AuLiSe (P4/mmm)

AuLiSe was derived from InCuO (Cmme; itself made from Cu2O by substitution) by replacing Cu by Li, then replacing O by Se, then replacing In by Au.

We optimised the atoms and lattice with plane-wave PBEsol in VASP, keeping the symmetry. For comparison we relaxed it with the machine-learned potential PET-OMAD-S.

Computing times, on virtual CPUs of a shared server
Method | k-points | One run
PBEsol (VASP) | 11×11×7 | 40 s on 1 CPU
r2SCAN (VASP) | 11×11×7 | 2.2 min on 1 CPU
PET-OMAD-S | n/a | under 1 s on 1 CPU
One run is the wall time to compute the 3-atom cell from scratch, at fixed geometry with those k-points, plus any analysis of its bands, orbitals and charges, which differs between methods.

A machine-learned potential finds that this structure, once disturbed, distorts and gains at least 211 meV per atom. The density of states is a broadened average over interpolated bands, and can be 20% or more from the value at the Fermi level itself. The Fermi velocity is from interpolated bands, which at times puts it 10 to 20% too low.

Property | PBEsol | PET-OMAD-S
Formation energy (eV/atom) | −0.326 | −0.315
Volume per atom (Å³) | 22.32 | 21.77
Density of states at E_F (states/eV per atom) | 0.31 | n/a
Highest phonon at Γ (cm⁻¹) | 303 | 319
Mean Fermi velocity (10⁵ m/s) | 6.5 | n/a

It has no band gap in PBEsol.

At 0 K, PBEsol finds it unstable, with imaginary vibration at the zone centre (down to 86i cm⁻¹).

The crystal is tetragonal, P4/mmm (No. 123), with a = 3.716 Å, c = 4.850 Å. Its sites are Se 1a (0, 0, 0); Li 1c (1/2, 1/2, 0); Au 1b (0, 0, 1/2).